Relaxed structures: NaBiSSe

One point defect at a time was put into NaBiSSe: Na vacancy; Bi-on-Se antisite; Bi vacancy. The perfect cell has 28 atoms. Its lattice was held, and the atoms relaxed.

A neutral Na vacancy in NaBiSSe (R3m), 28-atom cell, spin-polarized, relaxed in PBEsol (VASP):
{"group": "R3", "cell": {"a": 10.817, "c": 20.628}, "sites": [["Bi", "3a", 0, 0, 0.5042], ["Bi", "9b", 0.0437, 0.8059, 0.17], ["Bi", "9b", 0.1379, 0.4293, 0.5039], ["Na", "9b", 0.0498, 0.8083, 0.662], ["Na", "9b", 0.1428, 0.4259, 0.9956], ["S", "3a", 0, 0, 0.2463], ["S", "9b", 0.0513, 0.804, 0.9124], ["S", "9b", 0.1446, 0.4276, 0.2473], ["Se", "3a", 0, 0, 0.7553], ["Se", "9b", 0.0501, 0.8117, 0.4212], ["Se", "9b", 0.1414, 0.4241, 0.7539]]}

A neutral Bi-on-Se antisite in NaBiSSe (R3m), 28-atom cell, spin-polarized, relaxed in PBEsol (VASP):
{"group": "R3", "cell": {"a": 10.817, "c": 20.628}, "sites": [["Bi", "3a", 0, 0, 0.6496], ["Bi", "3a", 0, 0, 0.8828], ["Bi", "9b", 0.0491, 0.8104, 0.3148], ["Bi", "9b", 0.1456, 0.4286, 0.6457], ["Na", "3a", 0, 0, 0.1393], ["Na", "9b", 0.0571, 0.7922, 0.7999], ["Na", "9b", 0.1406, 0.4301, 0.1394], ["S", "3a", 0, 0, 0.3913], ["S", "9b", 0.0544, 0.8173, 0.0559], ["S", "9b", 0.1521, 0.43, 0.3935], ["Se", "9b", 0.0443, 0.8084, 0.5647], ["Se", "9b", 0.1412, 0.4283, 0.8984]]}

A neutral Bi vacancy in NaBiSSe (R3m), 28-atom cell, relaxed in PBEsol (VASP):
{"group": "R3", "cell": {"a": 10.817, "c": 20.628}, "sites": [["Bi", "9b", 0.0554, 0.8096, 0.8852], ["Bi", "9b", 0.1395, 0.4215, 0.2173], ["Na", "3a", 0, 0, 0.7085], ["Na", "9b", 0.0449, 0.8171, 0.3728], ["Na", "9b", 0.1544, 0.4344, 0.7121], ["S", "3a", 0, 0, 0.9596], ["S", "9b", 0.0371, 0.8028, 0.6277], ["S", "9b", 0.121, 0.4026, 0.9632], ["Se", "3a", 0, 0, 0.4692], ["Se", "9b", 0.0533, 0.8008, 0.135], ["Se", "9b", 0.1403, 0.4317, 0.4683]]}
